Relaxed structures: TaSe2

Biaxial strain was applied to TaSe2 in the (0001) plane. Positive strain is tensile. The atoms and the rest of the lattice relaxed, so that the only stress is the imposed one.

TaSe2 (P-6m2), +1.5% biaxial strain in the (0001) plane, relaxed in r2SCAN+D3(BJ) (VASP):
{"group": "P-6m2", "cell": {"a": 3.503, "c": 25.563}, "sites": [["Se", "2g", 0, 0, 0.4357], ["Se", "2h", "1/3", "2/3", 0.0643], ["Se", "2i", "2/3", "1/3", 0.1847], ["Se", "2i", "2/3", "1/3", 0.3133], ["Ta", "1a", 0, 0, 0], ["Ta", "1d", "1/3", "2/3", 0.5], ["Ta", "2g", 0, 0, 0.2489]]}

TaSe2 (P-6m2), +1.5% biaxial strain in the (0001) plane, relaxed in rev-vdW-DF2 (VASP):
{"group": "P-6m2", "cell": {"a": 3.501, "c": 25.275}, "sites": [["Se", "2g", 0, 0, 0.4341], ["Se", "2h", "1/3", "2/3", 0.0658], ["Se", "2i", "2/3", "1/3", 0.1827], ["Se", "2i", "2/3", "1/3", 0.3144], ["Ta", "1a", 0, 0, 0], ["Ta", "1d", "1/3", "2/3", 0.5], ["Ta", "2g", 0, 0, 0.2483]]}

TaSe2 (P-6m2), +3% biaxial strain in the (0001) plane, relaxed in r2SCAN+D3(BJ) (VASP):
{"group": "P-6m2", "cell": {"a": 3.555, "c": 25.388}, "sites": [["Se", "2g", 0, 0, 0.4358], ["Se", "2h", "1/3", "2/3", 0.0641], ["Se", "2i", "2/3", "1/3", 0.1848], ["Se", "2i", "2/3", "1/3", 0.313], ["Ta", "1a", 0, 0, 0], ["Ta", "1d", "1/3", "2/3", 0.5], ["Ta", "2g", 0, 0, 0.2487]]}

TaSe2 (P-6m2), +3% biaxial strain in the (0001) plane, relaxed in rev-vdW-DF2 (VASP):
{"group": "P-6m2", "cell": {"a": 3.553, "c": 25.032}, "sites": [["Se", "2g", 0, 0, 0.4342], ["Se", "2h", "1/3", "2/3", 0.0658], ["Se", "2i", "2/3", "1/3", 0.1827], ["Se", "2i", "2/3", "1/3", 0.3142], ["Ta", "1a", 0, 0, 0], ["Ta", "1d", "1/3", "2/3", 0.5], ["Ta", "2g", 0, 0, 0.2482]]}

TaSe2 (P-6m2), +4.5% biaxial strain in the (0001) plane, relaxed in r2SCAN+D3(BJ) (VASP):
{"group": "P-6m2", "cell": {"a": 3.607, "c": 25.095}, "sites": [["Se", "2g", 0, 0, 0.4357], ["Se", "2h", "1/3", "2/3", 0.0642], ["Se", "2i", "2/3", "1/3", 0.1845], ["Se", "2i", "2/3", "1/3", 0.3129], ["Ta", "1a", 0, 0, 0], ["Ta", "1d", "1/3", "2/3", 0.5], ["Ta", "2g", 0, 0, 0.2485]]}

TaSe2 (P-6m2), +4.5% biaxial strain in the (0001) plane, relaxed in rev-vdW-DF2 (VASP):
{"group": "P-6m2", "cell": {"a": 3.604, "c": 24.83}, "sites": [["Se", "2g", 0, 0, 0.4343], ["Se", "2h", "1/3", "2/3", 0.0656], ["Se", "2i", "2/3", "1/3", 0.1828], ["Se", "2i", "2/3", "1/3", 0.3141], ["Ta", "1a", 0, 0, 0], ["Ta", "1d", "1/3", "2/3", 0.5], ["Ta", "2g", 0, 0, 0.2482]]}

TaSe2 (P-6m2), +4.5% biaxial strain in the (0001) plane, other dimensions held, relaxed in r2SCAN+D3(BJ) (VASP):
{"group": "P-6m2", "cell": {"a": 3.607, "c": 25.694}, "sites": [["Se", "2g", 0, 0, 0.4371], ["Se", "2h", "1/3", "2/3", 0.0629], ["Se", "2i", "2/3", "1/3", 0.186], ["Se", "2i", "2/3", "1/3", 0.3118], ["Ta", "1a", 0, 0, 0], ["Ta", "1d", "1/3", "2/3", 0.5], ["Ta", "2g", 0, 0, 0.2488]]}

TaSe2 (P-6m2), +4.5% biaxial strain in the (0001) plane, other dimensions held, relaxed in rev-vdW-DF2 (VASP):
{"group": "P-6m2", "cell": {"a": 3.604, "c": 25.562}, "sites": [["Se", "2g", 0, 0, 0.436], ["Se", "2h", "1/3", "2/3", 0.064], ["Se", "2i", "2/3", "1/3", 0.1843], ["Se", "2i", "2/3", "1/3", 0.3122], ["Ta", "1a", 0, 0, 0], ["Ta", "1d", "1/3", "2/3", 0.5], ["Ta", "2g", 0, 0, 0.2481]]}
